Relaxed structures: PtAu2Cu3

One point defect at a time was put into PtAu2Cu3: Cu-on-Pt antisite; O interstitial. The perfect cell has 36 atoms. Its lattice was held, and the atoms relaxed.

PtAu2Cu3 (C2/m), relaxed in r2SCAN:
{"group": "C2/m", "cell": {"a": 3.99, "b": 11.984, "c": 7.09, "beta": 90.0}, "sites": [["Au", "2b", 0, 0.5, 0], ["Au", "2d", 0, 0.5, 0.5], ["Au", "4h", 0, 0.166, 0.5], ["Cu", "4i", 0, 0, 0.2441], ["Cu", "8j", 0.0002, 0.3314, 0.2438], ["Pt", "4g", 0, 0.1677, 0]]}

PtAu2Cu3 (C2/m), relaxed in PBEsol:
{"group": "C2/m", "cell": {"a": 3.957, "b": 11.888, "c": 7.064, "beta": 90.0}, "sites": [["Au", "2b", 0, 0.5, 0], ["Au", "2d", 0, 0.5, 0.5], ["Au", "4h", 0, 0.1661, 0.5], ["Cu", "4i", 0, 0, 0.2446], ["Cu", "8j", 0.0002, 0.3317, 0.2444], ["Pt", "4g", 0, 0.1678, 0]]}

A neutral Cu-on-Pt antisite in PtAu2Cu3 (C2/m), 36-atom cell, relaxed in r2SCAN:
36
Lattice="-3.9897 0 7.0899 5.9845 -5.992 0 5.9845 5.992 0" pbc="T T T"
Pt 7.979 -1.987 0
Au 1.995 -0.015 0
Au 6.021 0.034 0.007
Pt 4.011 2.011 0.013
Cu 7.979 2.028 0
Pt 6.013 3.95 0.004
Cu 3.957 -3.975 1.724
Cu 1.998 -2.065 1.717
Cu 5.975 -2.018 1.719
Cu -0.017 -0.003 1.718
Cu 3.999 -0.018 1.72
Cu 7.986 0.03 1.735
Cu 1.984 2.023 1.708
Cu 6.028 2.021 1.726
Cu 3.997 3.992 1.721
Au 0 -1.988 3.545
Au 3.99 -1.993 3.549
Au 7.979 -1.993 3.541
Au 1.993 0 3.529
Au 5.985 -0.002 3.545
Au 0 1.988 3.545
Au 3.987 1.989 3.523
Au 1.998 -4.003 3.567
Au -1.993 0 3.561
Cu 4 -3.969 5.382
Cu 1.988 -2 5.369
Cu 5.994 -2.018 5.37
Cu 0.017 -0.003 5.372
Cu 3.983 0.03 5.355
Cu 7.97 -0.018 5.37
Cu 2.027 2.017 5.366
Cu 5.941 2.021 5.364
Cu 3.986 3.927 5.373
Pt 1.973 -3.981 7.077
Pt -0.029 -2.042 7.086
Au 5.948 0.034 7.083

A neutral Cu-on-Pt antisite in PtAu2Cu3 (C2/m), 36-atom cell, relaxed in PBEsol:
36
Lattice="-3.9572 0 7.0642 5.9357 -5.9441 -0.0001 5.9357 5.9441 -0.0001" pbc="T T T"
Pt 7.914 -1.973 0
Au 1.979 -0.015 0
Au 5.968 0.031 0.007
Pt 3.978 1.995 0.014
Cu 7.914 2.009 0
Pt 5.962 3.921 0.004
Cu 3.925 -3.946 1.722
Cu 1.983 -2.046 1.716
Cu 5.926 -1.999 1.718
Cu -0.016 -0.002 1.716
Cu 3.966 -0.018 1.717
Cu 7.921 0.032 1.731
Cu 1.966 2.003 1.706
Cu 5.982 2.002 1.723
Cu 3.964 3.965 1.719
Au 0 -1.973 3.532
Au 3.957 -1.978 3.538
Au 7.914 -1.978 3.526
Au -1.977 0 3.549
Au 1.977 0 3.515
Au 5.936 -0.001 3.532
Au 0 1.973 3.532
Au 3.955 1.974 3.502
Au 1.981 -3.97 3.562
Cu 1.972 -1.98 5.345
Cu 5.945 -1.999 5.346
Cu 0.016 -0.002 5.348
Cu 3.95 0.032 5.334
Cu 7.906 -0.018 5.347
Cu 2.011 1.998 5.342
Cu 5.889 2.002 5.341
Cu 3.953 3.899 5.348
Cu 3.969 -3.941 5.359
Pt 1.957 -3.949 7.05
Pt -0.026 -2.023 7.06
Au 5.903 0.031 7.057

A neutral O interstitial in PtAu2Cu3 (C2/m), 36-atom cell, relaxed in r2SCAN:
37
Lattice="-3.9897 0 7.0899 5.9845 -5.992 0 5.9845 5.992 0" pbc="T T T"
Pt 5.948 -3.97 0.032
Au 5.946 -0.012 0.039
Au 9.914 -0.039 0.01
Pt 3.92 2.038 0.008
Pt 7.94 -2.014 0.082
Cu 1.988 -2.026 1.639
Cu 3.918 -3.993 1.691
Cu 5.948 -2.018 1.744
Cu 3.91 0.024 1.696
Cu -0.057 0.078 1.734
Cu 5.924 1.974 1.726
O 5.912 4.044 1.695
Cu 7.954 -0.014 1.772
Cu 1.966 2.015 1.771
Cu 3.857 3.97 1.825
Au 3.917 -1.991 3.434
Au 5.917 -3.993 3.515
Au 1.944 -0.024 3.506
Au 5.92 -0.005 3.507
Au 7.925 2.014 3.496
Au 9.942 -0.002 3.583
Au 3.964 1.985 3.579
Au 7.905 -1.99 3.675
Au 0.027 -1.987 3.989
Cu 5.755 -2.02 5.282
Cu 3.926 -0.056 5.347
Cu 7.908 0.137 5.312
Cu 1.927 1.876 5.305
Cu 3.924 -3.929 5.35
Cu 2.114 -2.019 5.414
Cu -0.029 0.125 5.413
Cu 5.96 1.901 5.414
Cu 3.947 3.96 5.375
Pt 1.868 3.971 6.7
Pt -0.024 -2.01 7.041
Au -2.067 0.013 7.053
Pt 3.927 1.973 7.052

A neutral O interstitial in PtAu2Cu3 (C2/m), 36-atom cell, relaxed in PBEsol:
37
Lattice="-3.9572 0 7.0642 5.9357 -5.9441 -0.0001 5.9357 5.9441 -0.0001" pbc="T T T"
Pt 5.898 -3.936 0.025
Au 5.897 -0.012 0.037
Au 9.834 -0.038 0.013
Pt 3.889 2.021 0.01
Pt 7.873 -1.998 0.076
Cu 1.979 -2.006 1.644
Cu 3.891 -3.962 1.692
Cu 5.896 -2.001 1.739
Cu 3.88 0.019 1.695
Cu -0.056 0.086 1.731
Cu 5.876 1.954 1.726
O 5.867 4.016 1.694
Cu 7.886 -0.013 1.767
Cu 1.945 1.997 1.766
Cu 3.824 3.94 1.816
Au 3.889 -1.976 3.431
Au 5.87 -3.958 3.51
Au 1.926 -0.025 3.494
Au 5.872 -0.007 3.496
Au 7.861 1.998 3.486
Au 9.861 -0.003 3.568
Au 3.929 1.97 3.562
Au 7.838 -1.976 3.654
Au 0.021 -1.977 3.956
Cu 3.894 -3.905 5.327
Cu 5.715 -1.999 5.266
Cu 3.895 -0.049 5.326
Cu 7.845 0.128 5.289
Cu 1.914 1.862 5.284
Cu 3.911 3.931 5.349
Cu 2.091 -1.998 5.385
Cu -0.031 0.119 5.388
Cu 5.906 1.881 5.386
Pt 1.857 3.938 6.691
Pt -0.024 -1.996 7.007
Au -2.051 0.01 7.03
Pt 3.895 1.962 7.032
